Relaxed structures: WMo3Cu2Al10

One point defect at a time was put into WMo3Cu2Al10: Mo-on-Al antisite (next to 6 Al, 2 Cu, 2 Mo and 2 W); Al vacancy (next to 6 Al, 2 Cu, 3 Mo and 1 W); Cu-on-Mo antisite (next to 12 Al). The perfect cell has 32 atoms. Its lattice was held, and the atoms relaxed.

A neutral Mo-on-Al antisite (next to 6 Al, 2 Cu, 2 Mo and 2 W) in WMo3Cu2Al10 (Cmmm), 32-atom cell, relaxed in r2SCAN:
32
Lattice="0 0 -7.5087 -7.5129 0 0 -3.7565 8.2167 0" pbc="T T T"
Al -3.756 3.991 -5.674
Mo -7.513 0.005 -5.617
W -3.756 0.059 -5.591
Al -5.662 1.993 -5.625
Al -1.851 1.993 -5.625
Al -7.513 4.146 -5.628
Al -9.399 6.254 -5.62
Al -5.627 6.254 -5.62
Cu -5.633 0.045 -3.754
Cu -1.88 0.045 -3.754
Al -7.513 1.976 -3.754
Al -3.756 2.025 -3.754
Mo -9.387 4.135 -3.754
Mo -5.638 4.135 -3.754
Al -3.756 6.237 -3.754
Al -7.513 6.262 -3.754
Mo -7.513 0.005 -1.892
W -3.756 0.059 -1.917
Al -5.662 1.993 -1.884
Al -1.851 1.993 -1.884
Al -7.513 4.146 -1.881
Al -9.399 6.254 -1.889
Al -5.627 6.254 -1.889
Al -3.756 3.991 -1.834
Mo -3.756 1.804 0
Al -7.513 1.936 0
Mo -9.361 4.126 0
Mo -5.665 4.126 0
Al -7.513 6.291 0
Al -3.756 6.264 0
Cu -9.404 8.117 0
Cu -5.622 8.117 0

A neutral Mo-on-Al antisite (next to 6 Al, 2 Cu, 2 Mo and 2 W) in WMo3Cu2Al10 (Cmmm), 32-atom cell, relaxed in PBEsol:
32
Lattice="0 0 -7.4879 -7.493 0 0 -3.7465 8.2179 0" pbc="T T T"
Al -3.746 3.997 -5.661
Mo -7.493 0.002 -5.599
W -3.746 0.06 -5.58
Al -5.645 1.989 -5.615
Al -1.848 1.989 -5.615
Al -7.493 4.142 -5.611
Al -9.374 6.258 -5.605
Al -5.612 6.258 -5.605
Cu -5.612 0.049 -3.744
Cu -1.881 0.049 -3.744
Al -7.493 1.969 -3.744
Al -3.746 2.03 -3.744
Mo -9.363 4.135 -3.744
Mo -5.623 4.135 -3.744
Al -3.746 6.241 -3.744
Al -7.493 6.265 -3.744
Mo -7.493 0.002 -1.889
W -3.746 0.06 -1.908
Al -5.645 1.989 -1.873
Al -1.848 1.989 -1.873
Al -7.493 4.142 -1.877
Al -9.374 6.258 -1.883
Al -5.612 6.258 -1.883
Al -3.746 3.997 -1.827
Mo -3.746 1.814 0
Al -7.493 1.928 0
Mo -9.335 4.119 0
Mo -5.651 4.119 0
Al -7.493 6.285 0
Al -3.746 6.268 0
Cu -9.375 8.128 0
Cu -5.61 8.128 0

A neutral Al vacancy (next to 6 Al, 2 Cu, 3 Mo and 1 W) in WMo3Cu2Al10 (Cmmm), 32-atom cell, relaxed in r2SCAN:
31
Lattice="0 0 -7.5087 -7.5129 0 0 -3.7565 8.2167 0" pbc="T T T"
Mo -5.636 4.092 -7.499
Cu -9.378 8.215 -7.457
Al -7.631 6.254 -7.42
Al -3.639 6.264 -7.423
W -3.718 0.036 -5.631
Mo -0.042 0.035 -5.631
Al -5.636 1.945 -5.631
Al -1.878 1.969 -5.631
Al -7.559 4.147 -5.631
Al -3.708 4.174 -5.631
Al -5.636 6.253 -5.631
Mo -5.636 4.092 -3.764
Al -7.631 6.254 -3.843
Al -3.639 6.264 -3.84
Cu -9.378 8.215 -3.806
Al -7.523 1.961 -3.749
Al -3.746 1.971 -3.75
Mo -1.878 4.064 -3.707
Cu -5.644 8.149 -3.725
Al -5.634 1.96 -1.877
Al -1.879 1.96 -1.877
Al -7.498 4.149 -1.877
Al -3.773 4.166 -1.877
Al -9.39 6.236 -1.877
Al -5.638 6.254 -1.877
Mo -11.248 8.208 -1.877
W -7.532 8.208 -1.877
Al -7.523 1.961 -0.005
Al -3.746 1.971 -0.004
Mo -1.878 4.064 -0.048
Cu -5.644 8.149 -0.03

A neutral Al vacancy (next to 6 Al, 2 Cu, 3 Mo and 1 W) in WMo3Cu2Al10 (Cmmm), 32-atom cell, relaxed in PBEsol:
31
Lattice="0 0 -7.4879 -7.493 0 0 -3.7465 8.2179 0" pbc="T T T"
Mo -5.621 4.093 -7.473
Al -7.635 6.26 -7.383
Al -3.602 6.274 -7.382
Cu -9.352 8.21 -7.423
W -3.704 0.045 -5.616
Mo -0.049 0.047 -5.616
Al -5.623 1.954 -5.616
Al -1.873 1.968 -5.616
Al -7.546 4.157 -5.616
Al -3.692 4.176 -5.616
Al -5.62 6.257 -5.616
Mo -5.621 4.093 -3.758
Al -7.635 6.26 -3.848
Al -3.602 6.274 -3.85
Cu -9.352 8.21 -3.809
Al -7.503 1.959 -3.737
Al -3.737 1.972 -3.738
Mo -1.874 4.058 -3.693
Cu -5.63 8.127 -3.711
Al -5.62 1.958 -1.872
Al -1.873 1.952 -1.872
Al -7.475 4.156 -1.872
Al -3.766 4.172 -1.872
Al -9.367 6.237 -1.872
Al -5.62 6.259 -1.872
Mo -11.213 8.209 -1.872
W -7.518 8.208 -1.872
Mo -1.874 4.058 -0.051
Al -7.503 1.959 -0.007
Al -3.737 1.972 -0.006
Cu -5.63 8.127 -0.033

A neutral Cu-on-Mo antisite (next to 12 Al) in WMo3Cu2Al10 (Cmmm), 32-atom cell, relaxed in r2SCAN:
{"group": "P2/m", "cell": {"a": 7.513, "b": 7.509, "c": 9.035, "beta": 114.57}, "sites": [["Al", "2m", 0.1124, 0, 0.2364], ["Al", "2m", 0.3749, 0, 0.7621], ["Al", "2n", 0.1194, 0.5, 0.2408], ["Al", "2n", 0.3782, 0.5, 0.7583], ["Al", "4o", 0.1294, 0.2519, 0.7585], ["Al", "4o", 0.255, 0.2445, 0.4989], ["Al", "4o", 0.3686, 0.2539, 0.2377], ["Cu", "1g", 0.5, 0, 0.5], ["Cu", "2m", 0.2536, 0, 0.0044], ["Cu", "2n", 0.2556, 0.5, 0.0065], ["Mo", "1c", 0, 0, 0.5], ["Mo", "1f", 0, 0.5, 0.5], ["Mo", "1h", 0.5, 0.5, 0.5], ["Mo", "2i", 0, 0.25, 0], ["W", "2j", 0.5, 0.2489, 0]]}

A neutral Cu-on-Mo antisite (next to 12 Al) in WMo3Cu2Al10 (Cmmm), 32-atom cell, relaxed in PBEsol:
{"group": "P2/m", "cell": {"a": 7.493, "b": 7.488, "c": 9.032, "beta": 114.51}, "sites": [["Al", "2m", 0.124, 0, 0.2354], ["Al", "2m", 0.3879, 0, 0.7624], ["Al", "2n", 0.1214, 0.5, 0.2404], ["Al", "2n", 0.3803, 0.5, 0.7584], ["Al", "4o", 0.131, 0.254, 0.7626], ["Al", "4o", 0.2438, 0.2443, 0.4989], ["Al", "4o", 0.3705, 0.2524, 0.2411], ["Cu", "1c", 0, 0, 0.5], ["Cu", "2m", 0.2487, 0, 0.9948], ["Cu", "2n", 0.2493, 0.5, 0.9932], ["Mo", "1f", 0, 0.5, 0.5], ["Mo", "1g", 0.5, 0, 0.5], ["Mo", "1h", 0.5, 0.5, 0.5], ["Mo", "2i", 0, 0.2507, 0], ["W", "2j", 0.5, 0.249, 0]]}
